Orthorhombic Sr2Zn4InGaGe2 from first principles

This crystal was built from SrZn2GaGe (I4mm) by replacing 50% of the Ga by Al in an ordered pattern, then replacing Al by In.

How was it computed?
The DFT code relaxed the cell in r2SCAN, with the DFT code's soft PAW datasets, plane waves to 500 eV, Gaussian smearing of 0.1 eV. A copy was also relaxed with the hybrid HSE06, PBEsol and the machine-learned potential PET-OMAD-S.

Computing times, on virtual CPUs of a shared AMD EPYC server
Method | k-points | One run
r2SCAN | 6×5×6 | 1.9 min on 1 CPU
PBEsol | 6×5×6 | 76 s on 1 CPU
r2SCAN+SOC | 6×5×6 | 3 min on 2 CPUs
HSE06 | 6×5×6 | 98 s on 6 CPUs
PET-OMAD-S | n/a | under 1 s on 1 CPU
One run is the wall time to compute the 10-atom cell from scratch, at fixed geometry with those k-points, plus any analysis of its bands, orbitals and charges, which differs between methods.

HSE06 tends to make a metal's bands too wide and its moments too large, so a GGA is often nearer to measurement. The density of states is a broadened average over interpolated bands, and can be 20% or more from the value at the Fermi level itself.

Where are the atoms?
{"space_group": "Amm2 (No. 38)", "abc_angstrom": [6.16, 6.148, 11.094], "angles": [90, 90, 90], "sites": [["Zn", "8f", 0.2651, 0.2364, 0.2525], ["In", "2a", 0, 0, 0.6249], ["Ga", "2b", 0.5, 0, 0.1144], ["Ge", "2b", 0.5, 0, 0.8853], ["Ge", "2a", 0, 0, 0.3804], ["Sr", "2a", 0, 0, 0.9915], ["Sr", "2b", 0.5, 0, 0.5005]]}

What does the calculation predict?
Property | r2SCAN | HSE06 | PBEsol | PET-OMAD-S
Formation energy (eV/atom) | −0.417 | −0.380 | −0.376 | −0.374
Volume per atom (Å³) | 21.01 | 21.46 | 20.47 | 20.52
Bulk modulus (GPa) | n/a | n/a | 60 | 56
Density of states at E_F (states/eV per atom) | 0.22 | 0.20 | 0.24 | n/a
Shear modulus (GPa) | n/a | n/a | 38 | 32
Debye temperature from elasticity (K) | n/a | n/a | 297 | 273
Highest phonon at Γ (cm⁻¹) | 224 | 224 | 230 | 225

It has no band gap in r2SCAN. It has none in HSE06 either.

What is known of its stability?
At 0 K, r2SCAN finds no imaginary vibration at the zone centre.